Relaxed structures from a DFT study of interstitial Cr in SiO2 (P3221)

They can include metastable forms and reference structures, such as a clean host or a free molecule. Learned potentials proposed many of the starting structures, and made any amorphous part.

A periodic cell (CrO48Si24, charge -2, atomic moments summing to 3.2 μB), relaxed in r2SCAN:
73
Lattice="-4.9196 -8.521 0 -9.8392 0 0 0 0 -10.8317" pbc="T T T"
Si -8.541 -6.137 -10.783
Si -6.165 -2.052 -10.826
O -9.525 -1.822 -10.612
O -12.05 -6.169 -10.252
O -4.667 -1.826 -10.226
O -7.083 -5.894 -10.127
Cr -14.406 -8.495 -9.755
O -7.169 -2.462 -9.668
O -2.186 -2.529 -9.728
O -9.546 -6.689 -9.65
Si -11.059 -6.533 -9.058
Si -3.659 -2.351 -9.085
O -4.671 -6.686 -8.93
Si -6.218 -6.371 -8.819
Si -8.521 -1.944 -8.785
O -4.16 -3.748 -8.46
O -6.913 -7.787 -8.378
O -9.246 -3.425 -8.446
O -11.409 -7.926 -8.297
O -11 -5.354 -7.938
O -3.62 -1.249 -7.891
O -6.326 -5.187 -7.7
Si -10.048 -4.205 -7.315
O -7.72 -1.681 -7.295
Si -5.033 -4.325 -7.224
Si -2.777 -0.055 -7.226
Si -7.223 -0.167 -7.066
O -8.62 -7.464 -6.525
O -11.024 -3.214 -6.475
O -13.258 -7.707 -6.428
O -5.589 -3.076 -6.417
O -9.012 -4.874 -6.251
O -4.064 -5.149 -6.23
O -1.806 -0.68 -6.088
O -6.123 -0.457 -5.888
Si -8.503 -6.208 -5.522
Si -13.403 -6.453 -5.442
Si -1.25 -2.026 -5.394
Si -5.959 -1.968 -5.336
O -7.007 -6.048 -4.928
O -9.645 -1.708 -4.774
O -11.983 -6.125 -4.745
O -7.188 -2.526 -4.446
O -4.679 -1.849 -4.396
O -4.63 -6.855 -4.299
O -9.413 -6.55 -4.257
O -2.189 -2.499 -4.168
Si -6.078 -6.528 -3.688
Si -8.563 -2.205 -3.69
Si -10.89 -6.561 -3.635
Si -3.576 -2.324 -3.368
O -11.098 -8.08 -3.121
O -6.664 -7.864 -2.986
O -9.085 -3.538 -2.947
O -3.968 -3.716 -2.675
O -6.008 -5.356 -2.589
O -8.35 -1.016 -2.634
O -10.852 -5.434 -2.487
O -3.53 -1.129 -2.293
Si -12.215 -8.487 -2.007
Si -7.553 -8.435 -1.756
Si -10.038 -4.224 -1.829
O -12.886 -7.054 -1.738
Si -5.075 -4.38 -1.686
O -11.145 -3.163 -1.303
O -8.433 -7.24 -1.141
O -6.051 -3.221 -1.121
O -6.557 -0.67 -0.754
O -9.112 -4.785 -0.626
O -1.751 -0.58 -0.591
O -4.331 -5.166 -0.518
Si -13.47 -6.662 -0.204
Si -1.217 -2.053 -0.116
